Ta5Hf3 (P4/mmm)

Ta5Hf3 was derived from Ta5Nb3 (P4/mmm) by replacing Nb by Hf.

We optimised the atoms and lattice with plane-wave r2SCAN in VASP, keeping the symmetry. We then ran LDA+SOC (GPAW) on the result. For comparison we relaxed it with PBEsol (Quantum ESPRESSO) and the machine-learned potential PET-OMAD-S.

Computing times, on virtual CPUs of a shared Intel Xeon server
Method | k-points | One run
r2SCAN (VASP) | 11×11×3 | not given
r2SCAN (GPAW) | 11×11×3 | 3 min on 8 CPUs
PBEsol (Quantum ESPRESSO) | 11×11×3 | not given
LDA+SOC (GPAW) | 11×11×3 | 2.9 min on 2 CPUs
r2SCAN-L (VASP) | 11×11×3 | not given
LAK (VASP) | 11×11×3 | not given
PET-OMAD-S | n/a | under 1 s on 1 CPU
One run is the wall time to compute the 8-atom cell from scratch, at fixed geometry with those k-points, plus any analysis of its bands, orbitals and charges, which differs between methods.

A machine-learned potential finds that this structure, once disturbed, distorts and gains at least 11 meV per atom. The density of states is a broadened average over interpolated bands, and can be 20% or more from the value at the Fermi level itself.

The crystal is tetragonal (P4/mmm). Its primitive cell in POSCAR format:
Ta5Hf3
1.0
-3.3816 0 0
0 -3.3816 0
0 0 13.7102
Hf Ta
3 5
Direct
0 0 0.5
0.5 0.5 0.1294
0.5 0.5 0.8706
0 0 0
0 0 0.2634
0 0 0.7366
0.5 0.5 0.3657
0.5 0.5 0.6343

Formation energy (eV/atom): r2SCAN gives 0.126, PBEsol gives 0.118, PET-OMAD-S gives 0.108
Volume per atom (Å³): r2SCAN gives 19.60, PBEsol gives 19.07, PET-OMAD-S gives 18.96
Bulk modulus (GPa): PET-OMAD-S gives 127
Density of states at E_F (states/eV per atom): r2SCAN gives 1.37, PBEsol gives 1.45, LDA+SOC gives 1.53

It has no band gap in r2SCAN, and the states at the Fermi level are mainly Ta d and Hf d.

At 0 K, PET-OMAD-S finds it unstable, with imaginary vibration in a supercell of 32 atoms (down to 60i cm⁻¹). In r2SCAN it is unstable against its elements.